Relaxed structures: InGa3O6

Biaxial strain was applied to InGa3O6 in the (100) plane. Positive strain is tensile. Indices refer to the conventional cell of the ordered crystal (Cm). The atoms and the rest of the lattice relaxed, so that the only stress is the imposed one.

InGa3O6 (Cm), -0.8% biaxial strain in the (100) plane, relaxed in PBEsol (VASP):
{"group": "Cm", "cell": {"a": 11.442, "b": 3.15, "c": 6.696, "beta": 107.84}, "sites": [["Ga", "2a", 0.111, 0, 0.8232], ["Ga", "2a", 0.1447, 0.5, 0.3948], ["Ga", "2a", 0.349, 0, 0.6814], ["In", "2a", 0.358, 0.5, 0.1632], ["O", "2a", 0.023, 0.5, 0.7562], ["O", "2a", 0.1589, 0, 0.5666], ["O", "2a", 0.2129, 0, 0.093], ["O", "2a", 0.3181, 0.5, 0.4572], ["O", "2a", 0.3344, 0.5, 0.8401], ["O", "2a", 0.4899, 0, 0.2243]]}

InGa3O6 (Cm), -1.6% biaxial strain in the (100) plane, relaxed in PBEsol (VASP):
{"group": "Cm", "cell": {"a": 11.378, "b": 3.125, "c": 6.643, "beta": 107.04}, "sites": [["Ga", "2a", 0.1143, 0, 0.8256], ["Ga", "2a", 0.1469, 0.5, 0.3844], ["Ga", "2a", 0.3485, 0, 0.6796], ["In", "2a", 0.3604, 0.5, 0.1649], ["O", "2a", 0.0231, 0.5, 0.7647], ["O", "2a", 0.1575, 0, 0.5601], ["O", "2a", 0.2104, 0, 0.1031], ["O", "2a", 0.3228, 0.5, 0.4612], ["O", "2a", 0.3248, 0.5, 0.8387], ["O", "2a", 0.4912, 0, 0.2177]]}

InGa3O6 (Cm), -2.4% biaxial strain in the (100) plane, relaxed in PBEsol (VASP):
{"group": "Cm", "cell": {"a": 11.32, "b": 3.099, "c": 6.59, "beta": 106.29}, "sites": [["Ga", "2a", 0.1522, 0.5, 0.3221], ["Ga", "2a", 0.3502, 0, 0.6286], ["Ga", "2a", 0.3826, 0.5, 0.1733], ["In", "2a", 0.1365, 0, 0.8328], ["O", "2a", 0.008, 0.5, 0.7883], ["O", "2a", 0.1719, 0, 0.5338], ["O", "2a", 0.1853, 0, 0.161], ["O", "2a", 0.2929, 0.5, 0.8855], ["O", "2a", 0.3432, 0.5, 0.4471], ["O", "2a", 0.4772, 0, 0.2273]]}

InGa3O6 (Cm), -2.4% biaxial strain in the (100) plane, other dimensions held, relaxed in PBEsol (VASP):
{"group": "Cm", "cell": {"a": 11.439, "b": 3.099, "c": 6.588, "beta": 108.1}, "sites": [["Ga", "2a", 0.1165, 0, 0.8215], ["Ga", "2a", 0.1496, 0.5, 0.3709], ["Ga", "2a", 0.3484, 0, 0.6838], ["In", "2a", 0.3626, 0.5, 0.1721], ["O", "2a", 0.0228, 0.5, 0.7667], ["O", "2a", 0.1573, 0, 0.553], ["O", "2a", 0.2077, 0, 0.1117], ["O", "2a", 0.318, 0.5, 0.8419], ["O", "2a", 0.3265, 0.5, 0.4678], ["O", "2a", 0.4907, 0, 0.2106]]}
